Relaxed structures: Ta2VO6

In Ta2VO6, one V atom in 4 was replaced by Na, Co or Hf. All runs used one cell of 36 atoms, in which the atoms and the lattice relaxed.

Na substituting for V in Ta2VO6 (P42/mnm), 1 in 4, spin-polarized, not the ground state, relaxed in r2SCAN:
{"group": "Immm", "cell": {"a": 6.727, "b": 6.75, "c": 18.368}, "sites": [["Na", "2a", 0, 0, 0], ["O", "4g", 0, 0.3181, 0], ["O", "4h", 0, 0.3119, 0.5], ["O", "8l", 0, 0.2955, 0.336], ["O", "8l", 0, 0.2986, 0.1638], ["O", "8m", 0.191, 0, 0.2523], ["O", "8m", 0.202, 0, 0.4136], ["O", "8m", 0.2107, 0, 0.0958], ["Ta", "4i", 0, 0, 0.1656], ["Ta", "4i", 0, 0, 0.3345], ["Ta", "4j", 0, 0.5, 0.0829], ["Ta", "4j", 0, 0.5, 0.4145], ["V", "2c", 0, 0, 0.5], ["V", "4j", 0, 0.5, 0.2498]]}

Na substituting for V in Ta2VO6 (P42/mnm), 1 in 4, spin-polarized, not the ground state, relaxed in PBEsol:
{"group": "Immm", "cell": {"a": 6.721, "b": 6.743, "c": 18.183}, "sites": [["Na", "2a", 0, 0, 0], ["O", "4g", 0, 0.3173, 0], ["O", "4h", 0, 0.3092, 0.5], ["O", "8l", 0, 0.2958, 0.3339], ["O", "8l", 0, 0.2997, 0.1657], ["O", "8m", 0.1945, 0, 0.2531], ["O", "8m", 0.2014, 0, 0.4157], ["O", "8m", 0.2107, 0, 0.0963], ["Ta", "4i", 0, 0, 0.1667], ["Ta", "4i", 0, 0, 0.3355], ["Ta", "4j", 0, 0.5, 0.0833], ["Ta", "4j", 0, 0.5, 0.414], ["V", "2c", 0, 0, 0.5], ["V", "4j", 0, 0.5, 0.2504]]}

Co substituting for V in Ta2VO6 (P42/mnm), 1 in 4, spin-polarized, not the ground state, relaxed in r2SCAN:
{"group": "Immm", "cell": {"a": 6.741, "b": 6.741, "c": 18.215}, "sites": [["Co", "2a", 0, 0, 0], ["O", "4e", 0.1896, 0.5, 0.5], ["O", "4f", 0.1888, 0.5, 0], ["O", "8l", 0, 0.1887, 0.25], ["O", "8l", 0, 0.2044, 0.4126], ["O", "8l", 0, 0.2046, 0.088], ["O", "8m", 0.2039, 0.5, 0.3372], ["O", "8m", 0.2043, 0.5, 0.1626], ["Ta", "4i", 0, 0, 0.1645], ["Ta", "4i", 0, 0, 0.3344], ["Ta", "4j", 0, 0.5, 0.0847], ["Ta", "4j", 0, 0.5, 0.4154], ["V", "2c", 0, 0, 0.5], ["V", "4j", 0, 0.5, 0.2499]]}

Co substituting for V in Ta2VO6 (P42/mnm), 1 in 4, spin-polarized, not the ground state, relaxed in PBEsol:
{"group": "Immm", "cell": {"a": 6.726, "b": 6.74, "c": 17.909}, "sites": [["Co", "2a", 0, 0, 0], ["O", "4e", 0.1919, 0.5, 0.5], ["O", "4f", 0.1943, 0.5, 0], ["O", "8l", 0, 0.1938, 0.2498], ["O", "8l", 0, 0.2023, 0.4147], ["O", "8l", 0, 0.2079, 0.0868], ["O", "8m", 0.2022, 0.5, 0.3344], ["O", "8m", 0.2034, 0.5, 0.1655], ["Ta", "4i", 0, 0, 0.161], ["Ta", "4i", 0, 0, 0.3331], ["Ta", "4j", 0, 0.5, 0.0851], ["Ta", "4j", 0, 0.5, 0.416], ["V", "2c", 0, 0, 0.5], ["V", "4j", 0, 0.5, 0.2496]]}

Hf substituting for V in Ta2VO6 (P42/mnm), 1 in 4, spin-polarized, not the ground state, relaxed in r2SCAN:
{"group": "Immm", "cell": {"a": 6.755, "b": 6.763, "c": 18.326}, "sites": [["Hf", "2a", 0, 0, 0], ["O", "4e", 0.1896, 0.5, 0.5], ["O", "4f", 0.1875, 0.5, 0], ["O", "8l", 0, 0.1997, 0.2527], ["O", "8l", 0, 0.2014, 0.0856], ["O", "8l", 0, 0.2057, 0.4137], ["O", "8m", 0.2023, 0.5, 0.1625], ["O", "8m", 0.2063, 0.5, 0.3377], ["Ta", "4i", 0, 0, 0.1738], ["Ta", "4i", 0, 0, 0.3344], ["Ta", "4j", 0, 0.5, 0.0852], ["Ta", "4j", 0, 0.5, 0.4125], ["V", "2c", 0, 0, 0.5], ["V", "4j", 0, 0.5, 0.2507]]}

Hf substituting for V in Ta2VO6 (P42/mnm), 1 in 4, spin-polarized, not the ground state, relaxed in PBEsol (doubtful):
{"group": "Immm", "cell": {"a": 6.762, "b": 6.764, "c": 17.961}, "sites": [["Hf", "2a", 0, 0, 0], ["O", "4g", 0, 0.3079, 0], ["O", "4h", 0, 0.3065, 0.5], ["O", "8l", 0, 0.2936, 0.1649], ["O", "8l", 0, 0.2963, 0.3345], ["O", "8m", 0.2018, 0, 0.0872], ["O", "8m", 0.2041, 0, 0.2531], ["O", "8m", 0.2059, 0, 0.4177], ["Ta", "4i", 0, 0, 0.1757], ["Ta", "4i", 0, 0, 0.3372], ["Ta", "4j", 0, 0.5, 0.0886], ["Ta", "4j", 0, 0.5, 0.4144], ["V", "2c", 0, 0, 0.5], ["V", "4j", 0, 0.5, 0.25]]}
